Tb3Ni2Bi2Sb (P63/mmc)

The starting structure is that of Ce3Au2Sb3 (P63/mmc), with Ce replaced by Tb, Au replaced by Ni, and the Sb on one of its sites replaced by Bi.

VASP relaxed the atoms and the lattice in PBE, with PBE PAW potentials (Ni_pv, Sb, Tb_3, Bi), a 520 eV cutoff, Gaussian smearing of 0.1 eV and 7×7×1 k-points along the computed cell's own vectors. The spins are collinear and spin–orbit coupling is left out, so no moment has an orbital part. An atom's moment is the part within a sphere round it, so the atoms' moments needn't add up to the cell's.

Computing times, on virtual CPUs of a shared Intel Xeon server
Method | k-points | Work | Runs | Total CPU time
PBE (VASP) | 7×7×1 | 1 cell of 16 atoms, relaxed | 4 | 63 min
A total includes any relaxation, mostly from another method's geometry, and further runs for band edges, spin states, other properties or references, whose cells and meshes can differ.

The 4f electrons of Tb are frozen in the core, as in Tb³⁺, so no computed moment includes theirs. By Hund's rules the free ion has 9 μB, from spin and orbit together, and a crystal's field can lower that. The PBE formation energy is against the pure elements, each relaxed by the same method, and has no fitted corrections. In a test on known compounds, such values lay typically 0.05 eV per atom from measured enthalpies, and over 0.18 in one case of ten. It doesn't show whether the crystal is stable against other compounds.

The crystal is hexagonal (P63/mmc). Its 16-atom cell in JSON:
{"lattice_angstrom": [[4.4309, 0.0, 0.0], [-2.2154, 3.8372, 0.0], [0.0, 0.0, 22.9844]], "species": ["Ni", "Ni", "Ni", "Ni", "Sb", "Sb", "Tb", "Tb", "Tb", "Tb", "Tb", "Tb", "Bi", "Bi", "Bi", "Bi"], "fractional": [[0.0, 0.0, 0.3114], [0.0, 0.0, 0.6886], [0.0, 0.0, 0.8114], [0.0, 0.0, 0.1886], [0.0, 0.0, 0.0], [0.0, 0.0, 0.5], [0.3333, 0.6667, 0.425], [0.6667, 0.3333, 0.575], [0.6667, 0.3333, 0.925], [0.3333, 0.6667, 0.075], [0.6667, 0.3333, 0.75], [0.3333, 0.6667, 0.25], [0.6667, 0.3333, 0.1585], [0.3333, 0.6667, 0.8415], [0.6667, 0.3333, 0.3415], [0.3333, 0.6667, 0.6585]]}

Spin moments in μB, without the 4f electrons of Tb, in the same order of atoms:
PBE: 0.00 0.00 0.00 0.00 0.00 0.00 0.00 0.00 0.00 0.00 0.00 0.00 0.00 0.00 0.00 0.00

Net spin moment of the 16-atom cell, without the 4f electrons of Tb: PBE gives 0.00 μB
Formation energy: PBE gives −0.692 eV/atom
Volume: PBE gives 24.42 Å³ per atom

In PBE the state given has no atom with a moment of 0.1 μB or more, and no gap or one of under 0.1 eV. Its spins started with sizes of 1.5 μB on Ni. The crystal was first relaxed from a start with parallel spins, and two other patterns of signs were then tried at that geometry. Both ended with much the same moments as the first. An order that wasn't tried may lie lower. The relaxation kept the symmetry of the atoms and their starting spins. Any distortions of under 0.02 Å were then averaged out.